Relaxed structures: Pb2Sn2S3Se

One point defect at a time was put into Pb2Sn2S3Se: S-on-Se antisite; Pb vacancy (next to 5 S and 1 Se). The perfect cell has 32 atoms. Its lattice was held, and the atoms relaxed.

Pb2Sn2S3Se (P1), relaxed in PBEsol (GPAW):
32
Lattice="-6.8788 -6.2154 -0.0039 -5.6326 2.0718 -7.0683 1.2462 -8.2872 -7.0645" pbc="T T T"
S -6.274 -8.286 -13.244
Sn -8.066 -10.36 -12.411
Se -9.965 -8.286 -11.476
Se -3.087 -6.214 -11.473
Pb -5.077 -8.287 -10.571
Pb -5.077 -4.143 -10.571
S -7.002 -10.359 -9.729
S -7.002 -6.215 -9.729
Sn -8.754 -8.289 -8.797
Sn -1.875 -6.217 -8.793
Sn -8.754 -4.145 -8.797
S -3.693 -8.287 -7.931
S -10.572 -6.215 -7.935
S -3.693 -4.143 -7.931
Pb -5.624 -10.36 -7.12
Pb -5.624 -6.216 -7.12
Pb -5.624 -2.072 -7.12
S -7.521 -8.286 -6.18
S -0.642 -6.215 -6.176
S -7.521 -4.143 -6.18
Sn -2.434 -8.288 -5.343
Sn -9.312 -6.217 -5.347
Sn -2.434 -4.145 -5.343
Se -4.333 -6.214 -4.408
Se -4.333 -2.071 -4.408
Pb -6.323 -8.287 -3.506
Pb -6.323 -4.143 -3.506
S -8.249 -6.215 -2.665
S -1.37 -4.144 -2.661
Sn -3.121 -2.073 -1.729
S -4.94 -4.143 -0.866
Pb -6.87 -6.216 -0.056

A neutral S-on-Se antisite in Pb2Sn2S3Se (P1), 32-atom cell, relaxed in PBEsol (GPAW):
32
Lattice="-6.8788 -6.2154 -0.0039 -5.6326 2.0718 -7.0683 1.2462 -8.2872 -7.0645" pbc="T T T"
S -6.285 -8.308 -13.239
Sn -8.106 -10.395 -12.381
Se -9.967 -8.285 -11.481
S -3.061 -6.218 -11.471
Pb -5.049 -8.254 -10.594
Pb -5.045 -4.18 -10.593
S -6.975 -10.329 -9.748
S -6.996 -6.216 -9.733
Sn -8.758 -8.278 -8.788
Sn -1.899 -6.217 -8.85
Sn -8.753 -4.145 -8.8
S -3.675 -8.288 -7.945
S -10.567 -6.211 -7.921
S -3.695 -4.146 -7.949
Pb -5.641 -10.353 -7.124
Pb -5.639 -6.211 -7.113
Pb -12.492 -4.143 -7.068
Pb -5.634 -2.08 -7.121
S -7.532 -8.268 -6.174
S -0.646 -6.212 -6.208
S -7.518 -4.146 -6.182
Sn -2.44 -8.288 -5.348
Sn -9.361 -6.172 -5.323
Sn -2.432 -4.148 -5.345
Se -4.33 -6.217 -4.411
Se -4.327 -2.072 -4.405
Pb -6.338 -8.284 -3.504
Pb -6.324 -4.141 -3.493
S -1.335 -4.178 -2.681
S -8.23 -6.217 -2.623
Sn -3.122 -2.072 -1.713
S -4.949 -4.147 -0.863

A neutral Pb vacancy (next to 5 S and 1 Se) in Pb2Sn2S3Se (P1), 32-atom cell, relaxed in PBEsol (GPAW):
31
Lattice="-6.8788 -6.2154 -0.0039 -5.6326 2.0718 -7.0683 1.2462 -8.2872 -7.0645" pbc="T T T"
S -6.385 -8.408 -13.193
Sn -8.089 -10.352 -12.417
Se -9.964 -8.284 -11.511
Se -3.118 -6.227 -11.463
Pb -5.067 -8.272 -10.634
Pb -5.09 -4.153 -10.619
S -6.967 -10.429 -9.784
S -6.988 -6.191 -9.699
Sn -1.865 -6.245 -8.893
Sn -8.795 -8.213 -8.77
Sn -8.787 -4.169 -8.751
S -10.506 -6.272 -8.027
S -3.714 -8.308 -7.896
S -3.678 -4.124 -7.911
Pb -5.661 -10.415 -7.124
Pb -5.627 -6.222 -7.113
Pb -5.602 -2.028 -7.094
S -7.508 -8.282 -6.217
S -7.498 -4.095 -6.178
S -0.705 -6.152 -6.121
Sn -2.417 -8.274 -5.404
Sn -2.41 -4.188 -5.39
Sn -9.342 -6.19 -5.271
Se -4.297 -6.23 -4.401
Se -4.333 -2.03 -4.35
Pb -6.327 -8.254 -3.455
Pb -6.338 -4.176 -3.441
S -8.252 -6.177 -2.787
S -1.339 -4.131 -2.6
Sn -3.121 -2.127 -1.693
S -4.825 -4.061 -0.863
